Relaxed structures: SiO2

The amount of S in SiO2 was varied, by putting it in place of one O atom (site 5 of 5) in cells of 48 and 24 atoms. In each cell the atoms and the lattice relaxed.

SiO2 (Cmc21), relaxed in HSEsol:
{"group": "Cmc2_1", "cell": {"a": 8.569, "b": 10.274, "c": 8.816}, "sites": [["O", "4a", 0, 0.0652, 0.9776], ["O", "4a", 0, 0.3618, 0.7816], ["O", "8b", 0.2144, 0.1216, 0.1776], ["O", "8b", 0.215, 0.4787, 0.9427], ["O", "8b", 0.227, 0.2265, 0.9064], ["Si", "8b", 0.1815, 0.3617, 0.8269], ["Si", "8b", 0.1815, 0.0985, 0.0008]]}

S substituting for O (site 5 of 5) in SiO2 (Cmc21), 3.12% S, relaxed in HSE06:
48
Lattice="8.5631 -0.0037 -0.0211 0.0045 -10.3401 -0.0963 -4.2619 5.0898 -8.7698" pbc="T T T"
O -0.011 -0.909 -8.821
Si -2.671 4.057 -8.646
Si 2.745 4.13 -8.587
O 2.416 0.01 -8.45
O -2.432 -0.008 -8.414
O 4.33 4.365 -8.423
O 1.955 -2.585 -8.27
O -1.961 -2.592 -8.231
O 2.36 2.622 -8.165
O -2.297 2.588 -8.109
O -1.792 -5.201 -7.943
O 1.958 -5.177 -7.748
Si -2.711 1.205 -7.398
Si 2.728 1.225 -7.446
Si -1.543 -3.782 -7.231
Si 1.584 -3.718 -7.187
O 4.288 1.218 -7.044
O 0.013 -3.665 -6.838
O -1.838 1.034 -6.06
O 1.853 1.058 -6.109
O -2.441 -3.645 -5.899
O 2.426 -3.438 -5.847
Si -1.532 0.859 -4.494
Si 1.587 0.993 -4.527
Si 5.856 -4.194 -4.428
O 6.462 -5.686 -4.315
Si 2.7 -3.918 -4.338
O 0.042 0.599 -4.283
O 4.276 -4.201 -4.151
O 1.877 -5.27 -4.051
O 1.923 -7.907 -3.974
O 6.173 -0.385 -3.957
O 2.519 -0.143 -3.868
O 6.592 -8.191 -3.769
O 2.246 -2.742 -3.329
Si 6.932 -6.738 -3.182
Si 1.52 -6.571 -3.168
O -0.059 -6.585 -2.86
S 6.907 -3.149 -2.92
Si 2.744 -1.31 -2.777
Si 5.905 -1.31 -2.668
O 4.319 -1.425 -2.443
O 2.345 -6.512 -1.793
O 6.112 -6.495 -1.827
O 1.919 -0.939 -1.45
O 6.588 -0.676 -1.352
Si 5.818 -6.307 -0.259
Si 2.684 -6.322 -0.235

S substituting for O (site 5 of 5) in SiO2 (Cmc21), 3.12% S, relaxed in PBEsol:
48
Lattice="8.5296 -0.0031 -0.0221 0.0037 -10.3439 -0.0909 -4.2438 5.0958 -8.7521" pbc="T T T"
O -0.009 -0.869 -8.754
Si -2.652 4.08 -8.619
Si 2.732 4.147 -8.57
O 2.458 0.007 -8.457
O -2.467 -0.003 -8.416
O 4.316 4.401 -8.362
O 1.964 -2.595 -8.281
O -1.973 -2.592 -8.229
O 2.333 2.626 -8.18
O -2.265 2.594 -8.115
O -1.748 -5.2 -7.896
O 1.907 -5.187 -7.717
Si -2.696 1.217 -7.384
Si 2.717 1.234 -7.438
Si -1.541 -3.758 -7.196
Si 1.582 -3.704 -7.166
O 4.272 1.261 -6.985
O 0.013 -3.609 -6.774
O -1.786 1.026 -6.065
O 1.801 1.047 -6.123
O -2.466 -3.605 -5.873
O 2.46 -3.408 -5.841
Si -1.527 0.835 -4.484
Si 1.585 0.977 -4.524
Si 5.841 -4.193 -4.399
O 6.454 -5.698 -4.348
Si 2.683 -3.918 -4.322
O 0.048 0.558 -4.233
O 1.832 -5.273 -4.079
O 4.257 -4.216 -4.087
O 1.935 -7.917 -3.974
O 6.125 -0.423 -3.983
O 2.552 -0.157 -3.889
O 6.54 -8.216 -3.752
O 2.196 -2.752 -3.302
Si 6.893 -6.748 -3.186
Si 1.517 -6.576 -3.169
S 6.911 -3.177 -2.883
O -0.062 -6.607 -2.82
Si 2.732 -1.314 -2.767
Si 5.894 -1.337 -2.664
O 4.304 -1.466 -2.405
O 2.383 -6.5 -1.81
O 6.034 -6.48 -1.849
O 1.893 -0.892 -1.452
O 6.588 -0.646 -1.367
Si 5.797 -6.303 -0.264
Si 2.671 -6.314 -0.235

S substituting for O (site 5 of 5) in SiO2 (Cmc21), 6.25% S, relaxed in HSE06:
24
Lattice="4.2578 -5.2469 -0.1024 4.2526 5.2427 0.0818 -0.0214 0.1569 8.8465" pbc="T T T"
Si 6.916 -1 0.015
O 4.249 4.465 0.202
O 2.402 0.131 0.588
O 2.263 2.772 0.643
O 6.208 2.758 0.654
O 6.195 0.117 0.908
Si 2.665 1.448 1.474
Si 5.803 1.513 1.595
O 4.219 1.521 1.883
O 1.771 1.397 2.815
O 6.602 1.674 2.978
Si 1.564 0.999 4.361
Si 6.915 1.193 4.475
O 4.247 -4.294 4.559
O 2.226 -0.451 4.631
O 6.101 -0.162 4.777
O 6.445 2.314 5.534
S 2.632 2.24 5.708
Si 2.63 -1.433 5.851
Si 5.808 -1.225 5.955
O 4.223 -1.42 6.078
O 1.874 -0.974 7.187
O 6.404 -0.659 7.339
Si 1.543 -0.909 8.759

S substituting for O (site 5 of 5) in SiO2 (Cmc21), 6.25% S, relaxed in PBEsol:
24
Lattice="4.2301 -5.2453 -0.0966 4.2215 5.2383 0.0803 -0.017 0.1513 8.8066" pbc="T T T"
Si 6.863 -0.999 0.018
O 4.222 4.496 0.281
O 2.454 0.103 0.6
O 2.229 2.746 0.582
O 6.182 2.726 0.599
O 6.075 0.082 0.915
Si 2.643 1.453 1.472
Si 5.764 1.513 1.591
O 4.185 1.582 1.945
O 1.696 1.412 2.788
O 6.626 1.681 2.947
Si 1.563 0.995 4.349
Si 6.863 1.178 4.462
O 4.222 -4.325 4.618
O 2.258 -0.46 4.569
O 6.015 -0.179 4.712
O 6.352 2.3 5.515
S 2.666 2.235 5.672
Si 2.605 -1.44 5.821
Si 5.784 -1.242 5.92
O 4.199 -1.469 6.101
O 1.812 -0.933 7.131
O 6.419 -0.626 7.277
Si 1.544 -0.909 8.725

S substituting for O (site 5 of 5) in SiO2 (Cmc21), 6.25% S, relaxed in r2SCAN:
24
Lattice="4.2058 -5.2348 -0.0981 4.1949 5.2258 0.0802 -0.0186 0.1527 8.7722" pbc="T T T"
Si 6.817 -0.99 0.019
O 4.195 4.483 0.285
O 2.439 0.119 0.582
O 6.151 2.734 0.608
O 2.206 2.755 0.592
O 6.038 0.098 0.902
Si 2.622 1.457 1.462
Si 5.732 1.52 1.584
O 4.159 1.592 1.929
O 1.684 1.393 2.775
O 6.586 1.67 2.938
Si 1.555 0.979 4.328
Si 6.819 1.168 4.446
O 4.198 -4.325 4.602
O 2.244 -0.469 4.553
O 5.973 -0.181 4.696
O 6.317 2.287 5.494
S 2.656 2.231 5.639
Si 2.585 -1.447 5.799
Si 5.749 -1.241 5.897
O 4.173 -1.475 6.08
O 1.795 -0.94 7.101
O 6.381 -0.629 7.248
Si 1.536 -0.899 8.69

S substituting for O (site 5 of 5) in SiO2 (Cmc21), 6.25% S, relaxed in HSEsol:
24
Lattice="4.2316 -5.2225 -0.1017 4.229 5.2204 0.0812 -0.0213 0.1558 8.8012" pbc="T T T"
Si 6.87 -1 0.013
O 4.224 4.44 0.211
O 2.395 0.115 0.604
O 2.243 2.747 0.617
O 6.178 2.731 0.63
O 6.146 0.102 0.914
Si 2.646 1.443 1.469
Si 5.771 1.505 1.586
O 4.194 1.529 1.883
O 1.751 1.409 2.804
O 6.578 1.674 2.959
Si 1.559 1.004 4.345
Si 6.873 1.193 4.455
O 4.222 -4.261 4.558
O 2.217 -0.445 4.597
O 6.065 -0.163 4.742
O 6.388 2.308 5.506
S 2.635 2.23 5.687
Si 2.611 -1.424 5.816
Si 5.779 -1.221 5.92
O 4.2 -1.427 6.039
O 1.863 -0.951 7.146
O 6.368 -0.642 7.296
Si 1.536 -0.91 8.715
